Relaxed structures: Ge3Si

One point defect at a time was put into Ge3Si: Si vacancy; Ge vacancy (next to 1 Ge and 3 Si); H interstitial. The perfect cell has 32 atoms. Its lattice was held, and the atoms relaxed.

Ge3Si (P-6m2), relaxed in r2SCAN (VASP):
{"group": "P-6m2", "cell": {"a": 3.958, "c": 12.983}, "sites": [["Ge", "2g", 0, 0, 0.1599], ["Ge", "2h", "1/3", "2/3", 0.095], ["Ge", "2i", "2/3", "1/3", 0.4044], ["Si", "2g", 0, 0, 0.3442]]}

Ge3Si (P-6m2), relaxed in PBEsol (GPAW):
{"group": "P-6m2", "cell": {"a": 3.965, "c": 13.002}, "sites": [["Ge", "2g", 0, 0, 0.1598], ["Ge", "2h", "1/3", "2/3", 0.095], ["Ge", "2i", "2/3", "1/3", 0.4045], ["Si", "2g", 0, 0, 0.3443]]}

A neutral Si vacancy in Ge3Si (P-6m2), 32-atom cell, relaxed in r2SCAN (VASP):
{"group": "P3m1", "cell": {"a": 7.915, "c": 12.983}, "sites": [["Ge", "1a", 0, 0, 0.0951], ["Ge", "1a", 0, 0, 0.9047], ["Ge", "1b", "1/3", "2/3", 0.1923], ["Ge", "1b", "1/3", "2/3", 0.8371], ["Ge", "1c", "2/3", "1/3", 0.4043], ["Ge", "1c", "2/3", "1/3", 0.5955], ["Ge", "3d", 0.0039, 0.502, 0.9072], ["Ge", "3d", 0.0143, 0.5072, 0.0995], ["Ge", "3d", 0.1597, 0.3195, 0.401], ["Ge", "3d", 0.1657, 0.3315, 0.5926], ["Ge", "3d", 0.3347, 0.1673, 0.8419], ["Ge", "3d", 0.3367, 0.1684, 0.155], ["Si", "1b", "1/3", "2/3", 0.6519], ["Si", "3d", 0.3339, 0.1669, 0.6561], ["Si", "3d", 0.3374, 0.1687, 0.3383]]}

A neutral Si vacancy in Ge3Si (P-6m2), 32-atom cell, relaxed in PBEsol (GPAW):
{"group": "P3m1", "cell": {"a": 7.931, "c": 13.002}, "sites": [["Ge", "1a", 0, 0, 0.2138], ["Ge", "1a", 0, 0, 0.837], ["Ge", "1b", "1/3", "2/3", 0.4001], ["Ge", "1b", "1/3", "2/3", 0.592], ["Ge", "1c", "2/3", "1/3", 0.0961], ["Ge", "1c", "2/3", "1/3", 0.9058], ["Ge", "3d", 0.0012, 0.5006, 0.8402], ["Ge", "3d", 0.004, 0.502, 0.1584], ["Ge", "3d", 0.1572, 0.3144, 0.1036], ["Ge", "3d", 0.1642, 0.3285, 0.9096], ["Ge", "3d", 0.3152, 0.1576, 0.3923], ["Ge", "3d", 0.3313, 0.1656, 0.5876], ["Si", "1a", 0, 0, 0.6521], ["Si", "3d", 0.5001, 0.0002, 0.6521], ["Si", "3d", 0.5011, 0.0022, 0.3424]]}

A neutral Ge vacancy (next to 1 Ge and 3 Si) in Ge3Si (P-6m2), 32-atom cell, relaxed in r2SCAN (VASP):
{"group": "P3m1", "cell": {"a": 7.915, "c": 12.983}, "sites": [["Ge", "1a", 0, 0, 0.5719], ["Ge", "1b", "1/3", "2/3", 0.0958], ["Ge", "1b", "1/3", "2/3", 0.9007], ["Ge", "1c", "2/3", "1/3", 0.1595], ["Ge", "1c", "2/3", "1/3", 0.8421], ["Ge", "3d", 0.0001, 0.5, 0.5974], ["Ge", "3d", 0.1651, 0.3302, 0.8367], ["Ge", "3d", 0.1658, 0.3317, 0.1651], ["Ge", "3d", 0.3318, 0.1659, 0.9051], ["Ge", "3d", 0.3318, 0.1659, 0.0961], ["Ge", "3d", 0.5012, 0.0025, 0.4073], ["Si", "1c", "2/3", "1/3", 0.344], ["Si", "1c", "2/3", "1/3", 0.6574], ["Si", "3d", 0.1626, 0.3252, 0.6501], ["Si", "3d", 0.1672, 0.3344, 0.3502]]}

A neutral Ge vacancy (next to 1 Ge and 3 Si) in Ge3Si (P-6m2), 32-atom cell, relaxed in PBEsol (GPAW):
{"group": "P3m1", "cell": {"a": 7.931, "c": 13.002}, "sites": [["Ge", "1a", 0, 0, 0.5678], ["Ge", "1b", "1/3", "2/3", 0.1008], ["Ge", "1b", "1/3", "2/3", 0.9038], ["Ge", "1c", "2/3", "1/3", 0.1606], ["Ge", "1c", "2/3", "1/3", 0.8405], ["Ge", "3d", 0.0029, 0.5015, 0.4023], ["Ge", "3d", 0.1647, 0.3294, 0.1695], ["Ge", "3d", 0.1653, 0.3306, 0.8351], ["Ge", "3d", 0.3307, 0.1653, 0.0963], ["Ge", "3d", 0.3314, 0.1657, 0.9057], ["Ge", "3d", 0.5004, 0.0008, 0.5936], ["Si", "1c", "2/3", "1/3", 0.3461], ["Si", "1c", "2/3", "1/3", 0.6554], ["Si", "3d", 0.1528, 0.3056, 0.3567], ["Si", "3d", 0.1632, 0.3264, 0.6477]]}

A neutral H interstitial in Ge3Si (P-6m2), 32-atom cell, relaxed in r2SCAN (VASP):
33
Lattice="7.9152 0 0 -3.9576 6.8548 0 0 0 12.9829" pbc="T T T"
Ge -0.019 2.271 1.265
Ge 3.922 2.261 1.258
Ge -2.012 5.688 1.252
Ge 1.945 5.697 1.257
Ge 1.958 3.418 2.116
Ge 5.91 3.399 2.077
Ge -0.037 6.831 2.098
Ge 3.927 6.843 2.078
Si 7.897 0.004 4.454
Si 1.962 3.421 4.514
Si 5.929 3.397 4.452
Si -0.029 6.835 4.484
Ge 5.912 1.119 5.246
Ge 3.98 4.576 5.179
Ge 1.957 1.128 5.255
Ge -0.032 4.551 5.255
Ge 4.349 4.771 7.579
Ge 1.955 1.099 7.729
Ge 5.896 1.091 7.725
Ge -0.102 4.569 7.728
H 2.883 4.059 8.081
Si -0.017 0.038 8.548
Si -0.042 6.83 8.543
Si 1.655 3.27 8.633
Si 5.941 3.348 8.559
Ge 5.889 3.4 10.939
Ge -0.043 6.826 10.922
Ge 3.92 6.819 10.93
Ge 1.91 3.388 10.979
Ge -0.061 2.242 11.795
Ge 3.91 2.25 11.772
Ge -2.013 5.686 11.768
Ge 1.932 5.688 11.77

A neutral H interstitial in Ge3Si (P-6m2), 32-atom cell, relaxed in PBEsol (GPAW):
33
Lattice="7.9306 0 0 -3.9653 6.8681 0 0 0 13.0019" pbc="T T T"
Ge -0.014 2.278 1.271
Ge 3.929 2.259 1.265
Ge -2.014 5.697 1.258
Ge 1.951 5.708 1.26
Ge 1.966 3.426 2.121
Ge 5.921 3.403 2.076
Ge -0.036 6.839 2.104
Ge 3.937 6.856 2.079
Si 7.911 0.003 4.462
Si 1.967 3.424 4.525
Si 5.945 3.403 4.459
Si -0.026 6.845 4.497
Ge 3.989 4.584 5.181
Ge 1.962 1.125 5.255
Ge 5.924 1.123 5.25
Ge -0.03 4.558 5.262
Ge 4.355 4.795 7.594
Ge 1.974 1.091 7.728
Ge 5.906 1.088 7.73
Ge -0.122 4.571 7.736
H 2.845 4.109 8.056
Si -0.016 0.059 8.568
Si 1.646 3.26 8.642
Si 5.938 3.339 8.581
Si -0.035 6.832 8.55
Ge -0.039 6.84 10.937
Ge 1.924 3.398 10.996
Ge 5.903 3.406 10.968
Ge 3.932 6.836 10.956
Ge -0.055 2.25 11.814
Ge 3.922 2.251 11.794
Ge -2.012 5.7 11.789
Ge 1.938 5.702 11.788
